Relaxed structures: BaLa2O4

In BaLa2O4, a fraction x of the O atoms was replaced by S. Every composition used one cell of 14 atoms with 8 of these sites, and the atoms and the lattice relaxed.

Ba2La4SO7 (R3m), relaxed in PBEsol:
{"group": "R3m", "cell": {"a": 7.496, "c": 18.164}, "sites": [["Ba", "3a", 0, 0, 0.5039], ["Ba", "3a", 0, 0, 0.7109], ["La", "3a", 0, 0, 0.1289], ["La", "9b", 0.1713, 0.3426, 0.9645], ["O", "3a", 0, 0, 0.3636], ["O", "9b", 0.0473, 0.5237, 0.8907], ["O", "9b", 0.1977, 0.3954, 0.7036], ["S", "3a", 0, 0, 0.8666]]}

Ba2La4S5O3 (Cm), relaxed in PBEsol:
{"group": "Cm", "cell": {"a": 13.37, "b": 7.861, "c": 8.719, "beta": 126.06}, "sites": [["Ba", "2a", 0.0761, 0.5, 0.6445], ["Ba", "2a", 0.1729, 0, 0.6148], ["La", "2a", 0.3643, 0.5, 0.6093], ["La", "2a", 0.3709, 0.5, 0.1205], ["La", "4b", 0.1226, 0.2623, 0.1401], ["O", "2a", 0.0826, 0, 0.2538], ["O", "2a", 0.1565, 0.5, 0.9977], ["O", "2a", 0.1615, 0.5, 0.3415], ["S", "2a", 0.1226, 0, 0.907], ["S", "4b", 0.352, 0.2696, 0.8494], ["S", "4b", 0.3967, 0.2644, 0.3909]]}

Ba2La4S7O (R3m), relaxed in PBEsol:
{"group": "R3m", "cell": {"a": 8.281, "c": 21.391}, "sites": [["Ba", "3a", 0, 0, 0.2336], ["Ba", "3a", 0, 0, 0.5289], ["La", "3a", 0, 0, 0.8725], ["La", "9b", 0.0185, 0.5093, 0.3705], ["O", "3a", 0, 0, 0.6609], ["S", "3a", 0, 0, 0.0979], ["S", "9b", 0.0338, 0.5169, 0.6262], ["S", "9b", 0.1787, 0.3574, 0.4553]]}

BaLa2S4 (Fd-3m), relaxed in PBEsol:
{"group": "Fd-3m", "origin": 2, "cell": {"a": 12.205}, "sites": [["Ba", "8a", 0.125, 0.125, 0.125], ["La", "16d", 0, 0, 0.5], ["S", "32e", 0.0159, 0.0159, 0.7341]]}
